La2MnSbO7 (Imma)

The starting structure is that of Tb2MnSbO7 (Imma), with Tb replaced by La.

Method
VASP relaxed the atoms and the lattice in PBE+U, with PBE PAW potentials (O, Mn_pv, Sb, La), a 520 eV cutoff, Gaussian smearing of 0.05 eV, U = 3.9 eV on Mn d and 4×4×4 k-points along the computed cell's own vectors. r2SCAN was run once at that geometry, with no U, from the same starting spins. The spins are collinear and spin–orbit coupling is left out, so no moment has an orbital part. An atom's moment is the part within a sphere round it, so the atoms' moments needn't add up to the cell's. In a test, such moments on V to Ni lay typically 0.2 to 0.4 μB from measured ordered moments. In a test, a search of spin orders like the one below ended with antiparallel spins for three in four known antiferromagnets, and with parallel ones for seven in eight ferromagnets.

Computing times, on virtual CPUs of a shared Intel Xeon server
Method | k-points | Work | Runs | Total CPU time
PBE+U (VASP) | 4×4×4 | 1 cell of 22 atoms, relaxed | 3 | 2.1 h
r2SCAN (VASP) | 4×4×4 | 1 cell of 22 atoms, fixed geometry | 1 | 1.8 h
A total includes any relaxation, mostly from another method's geometry, and further runs for band edges, spin states, other properties or references, whose cells and meshes can differ.

The PBE+U formation energy is against the pure elements, each relaxed by the same method but with no U on Mn. It includes the fitted corrections of Wang et al. (2021) that the Materials Project uses: −0.687 eV for each O and −1.668 eV for each Mn. In a test on known compounds, such values lay typically 0.05 eV per atom from measured enthalpies, and over 0.18 in one case of ten. It doesn't show whether the crystal is stable against other compounds.

Structure
The crystal is orthorhombic, Imma (No. 74), with a = 7.375 Å, b = 7.680 Å, c = 10.733 Å. These and the sites are of the conventional cell, and the computed one has 22 atoms.

Element | Site | Position | Spin moment in PBE+U (μB) | Spin moment in r2SCAN (μB)
O | 4e | 0, 1/4, 0.6225 | 0.00 | 0.00
O | 4e | 0, 3/4, 0.0715 | 0.00 | 0.01
O | 4e | 0, 1/4, 0.3246 | −0.12 | −0.08
O | 16j | 0.2002, 0.0374, 0.1241 | 0.01 | 0.02
Mn | 4c | 1/4, 1/4, 1/4 | 3.97 | 3.84
Sb | 4a | 0, 0, 0 | 0.01 | 0.02
La | 4d | 1/4, 1/4, 3/4 | 0.00 | 0.00
La | 4b | 0, 0, 1/2 | 0.00 | 0.01

Results
Net spin moment of the 22-atom cell: PBE+U gives 8.00 μB, r2SCAN gives 8.00 μB
Formation energy: PBE+U gives −2.917 eV/atom
Volume: PBE+U gives 13.82 Å³ per atom

In PBE+U the state given has parallel spins, and a gap at the computed k-points. Its spins started with sizes of 5 μB on Mn. The crystal was first relaxed from a start with parallel spins, and one other pattern of signs was then tried at that geometry. The first state is the one given. The other had antiparallel spins that cancel, and lay 23 meV per atom of Mn above it. An order that wasn't tried may lie lower. The relaxation kept the symmetry of the atoms and their starting spins. Any distortions of under 0.02 Å were then averaged out.